Relaxed structures: HfTi7Si8

A uniaxial stress strained HfTi7Si8 along [010]. Positive strain is tensile. Indices refer to the conventional cell of the ordered crystal (Cm). The atoms and the rest of the lattice relaxed, so that the only stress is the imposed one.

HfTi7Si8 (Cm), relaxed in LDA (VASP):
{"group": "Cm", "cell": {"a": 9.936, "b": 7.23, "c": 6.466, "beta": 90.32}, "sites": [["Hf", "2a", 0.1896, 0, 0.1758], ["Si", "2a", 0.0499, 0.5, 0.545], ["Si", "2a", 0.0509, 0, 0.5478], ["Si", "2a", 0.4446, 0.5, 0.0416], ["Si", "2a", 0.4513, 0, 0.0432], ["Si", "4b", 0.1981, 0.2537, 0.4619], ["Si", "4b", 0.3033, 0.2523, 0.9496], ["Ti", "2a", 0.1908, 0.5, 0.1763], ["Ti", "2a", 0.3103, 0, 0.6758], ["Ti", "2a", 0.3111, 0.5, 0.6755], ["Ti", "4b", 0.0605, 0.2504, 0.8239], ["Ti", "4b", 0.4389, 0.2507, 0.324]]}

HfTi7Si8 (Cm), -0.8% uniaxial strain along [010], relaxed in r2SCAN (VASP):
{"group": "Cm", "cell": {"a": 10.065, "b": 7.245, "c": 6.586, "beta": 90.28}, "sites": [["Hf", "2a", 0.1886, 0, 0.1755], ["Si", "2a", 0.0512, 0.5, 0.545], ["Si", "2a", 0.0522, 0, 0.5474], ["Si", "2a", 0.4439, 0.5, 0.0417], ["Si", "2a", 0.4497, 0, 0.0429], ["Si", "4b", 0.1969, 0.2535, 0.4617], ["Si", "4b", 0.3044, 0.252, 0.9503], ["Ti", "2a", 0.1897, 0.5, 0.1758], ["Ti", "2a", 0.311, 0, 0.6754], ["Ti", "2a", 0.312, 0.5, 0.6752], ["Ti", "4b", 0.0614, 0.2505, 0.8241], ["Ti", "4b", 0.4381, 0.2505, 0.3245]]}

HfTi7Si8 (Cm), -0.8% uniaxial strain along [010], relaxed in LDA (VASP):
{"group": "Cm", "cell": {"a": 9.946, "b": 7.172, "c": 6.49, "beta": 90.31}, "sites": [["Hf", "2a", 0.1892, 0, 0.1758], ["Si", "2a", 0.0497, 0.5, 0.5453], ["Si", "2a", 0.0509, 0, 0.5478], ["Si", "2a", 0.4447, 0.5, 0.0418], ["Si", "2a", 0.4512, 0, 0.0434], ["Si", "4b", 0.1982, 0.2538, 0.4618], ["Si", "4b", 0.3032, 0.2522, 0.9494], ["Ti", "2a", 0.1904, 0.5, 0.1762], ["Ti", "2a", 0.3105, 0, 0.6758], ["Ti", "2a", 0.3116, 0.5, 0.6755], ["Ti", "4b", 0.0609, 0.2504, 0.8239], ["Ti", "4b", 0.4385, 0.2506, 0.3241]]}

HfTi7Si8 (Cm), -1.6% uniaxial strain along [010], relaxed in r2SCAN (VASP):
{"group": "Cm", "cell": {"a": 10.076, "b": 7.187, "c": 6.611, "beta": 90.27}, "sites": [["Hf", "2a", 0.1882, 0, 0.1754], ["Si", "2a", 0.051, 0.5, 0.5453], ["Si", "2a", 0.0522, 0, 0.5474], ["Si", "2a", 0.4441, 0.5, 0.042], ["Si", "2a", 0.4497, 0, 0.0432], ["Si", "4b", 0.197, 0.2536, 0.4615], ["Si", "4b", 0.3043, 0.252, 0.95], ["Ti", "2a", 0.1893, 0.5, 0.1756], ["Ti", "2a", 0.3113, 0, 0.6752], ["Ti", "2a", 0.3125, 0.5, 0.6751], ["Ti", "4b", 0.0618, 0.2505, 0.8243], ["Ti", "4b", 0.4377, 0.2505, 0.3247]]}

HfTi7Si8 (Cm), -1.6% uniaxial strain along [010], relaxed in LDA (VASP):
{"group": "Cm", "cell": {"a": 9.957, "b": 7.114, "c": 6.516, "beta": 90.3}, "sites": [["Hf", "2a", 0.1888, 0, 0.1757], ["Si", "2a", 0.0495, 0.5, 0.5456], ["Si", "2a", 0.051, 0, 0.5477], ["Si", "2a", 0.4449, 0.5, 0.042], ["Si", "2a", 0.4512, 0, 0.0436], ["Si", "4b", 0.1983, 0.2539, 0.4617], ["Si", "4b", 0.3031, 0.2522, 0.9492], ["Ti", "2a", 0.1901, 0.5, 0.176], ["Ti", "2a", 0.3108, 0, 0.6757], ["Ti", "2a", 0.3121, 0.5, 0.6754], ["Ti", "4b", 0.0612, 0.2504, 0.824], ["Ti", "4b", 0.4382, 0.2506, 0.3242]]}

HfTi7Si8 (Cm), -2.4% uniaxial strain along [010], relaxed in r2SCAN (VASP):
{"group": "Cm", "cell": {"a": 10.089, "b": 7.129, "c": 6.636, "beta": 90.25}, "sites": [["Hf", "2a", 0.1878, 0, 0.1752], ["Si", "2a", 0.0507, 0.5, 0.5457], ["Si", "2a", 0.0523, 0, 0.5475], ["Si", "2a", 0.4443, 0.5, 0.0423], ["Si", "2a", 0.4497, 0, 0.0436], ["Si", "4b", 0.1972, 0.2537, 0.4612], ["Si", "4b", 0.3042, 0.252, 0.9497], ["Ti", "2a", 0.1889, 0.5, 0.1753], ["Ti", "2a", 0.3116, 0, 0.675], ["Ti", "2a", 0.313, 0.5, 0.6749], ["Ti", "4b", 0.0622, 0.2505, 0.8245], ["Ti", "4b", 0.4373, 0.2505, 0.3249]]}

HfTi7Si8 (Cm), -2.4% uniaxial strain along [010], relaxed in LDA (VASP):
{"group": "Cm", "cell": {"a": 9.969, "b": 7.056, "c": 6.542, "beta": 90.29}, "sites": [["Hf", "2a", 0.1884, 0, 0.1757], ["Si", "2a", 0.0492, 0.5, 0.5459], ["Si", "2a", 0.051, 0, 0.5477], ["Si", "2a", 0.4451, 0.5, 0.0423], ["Si", "2a", 0.4512, 0, 0.0439], ["Si", "4b", 0.1985, 0.254, 0.4615], ["Si", "4b", 0.3029, 0.2522, 0.9489], ["Ti", "2a", 0.1897, 0.5, 0.1758], ["Ti", "2a", 0.3111, 0, 0.6755], ["Ti", "2a", 0.3127, 0.5, 0.6753], ["Ti", "4b", 0.0616, 0.2504, 0.8241], ["Ti", "4b", 0.4378, 0.2506, 0.3243]]}

HfTi7Si8 (Cm), -2.4% uniaxial strain along [010], other dimensions held, relaxed in r2SCAN (VASP):
{"group": "Cm", "cell": {"a": 10.054, "b": 7.129, "c": 6.562, "beta": 90.29}, "sites": [["Hf", "2a", 0.1879, 0, 0.1747], ["Si", "2a", 0.0509, 0.5, 0.5456], ["Si", "2a", 0.0524, 0, 0.5477], ["Si", "2a", 0.4441, 0.5, 0.0422], ["Si", "2a", 0.4496, 0, 0.0436], ["Si", "4b", 0.197, 0.2537, 0.4614], ["Si", "4b", 0.3044, 0.2521, 0.9496], ["Ti", "2a", 0.1891, 0.5, 0.1749], ["Ti", "2a", 0.3116, 0, 0.6746], ["Ti", "2a", 0.3129, 0.5, 0.6743], ["Ti", "4b", 0.062, 0.2506, 0.8249], ["Ti", "4b", 0.4374, 0.2506, 0.3253]]}

HfTi7Si8 (Cm), -2.4% uniaxial strain along [010], other dimensions held, relaxed in LDA (VASP):
{"group": "Cm", "cell": {"a": 9.936, "b": 7.056, "c": 6.466, "beta": 90.32}, "sites": [["Hf", "2a", 0.1885, 0, 0.175], ["Si", "2a", 0.0495, 0.5, 0.5458], ["Si", "2a", 0.0512, 0, 0.548], ["Si", "2a", 0.4448, 0.5, 0.0423], ["Si", "2a", 0.451, 0, 0.044], ["Si", "4b", 0.1982, 0.254, 0.4616], ["Si", "4b", 0.3032, 0.2522, 0.9488], ["Ti", "2a", 0.1898, 0.5, 0.1753], ["Ti", "2a", 0.3112, 0, 0.6749], ["Ti", "2a", 0.3126, 0.5, 0.6746], ["Ti", "4b", 0.0615, 0.2504, 0.8247], ["Ti", "4b", 0.4378, 0.2507, 0.3249]]}
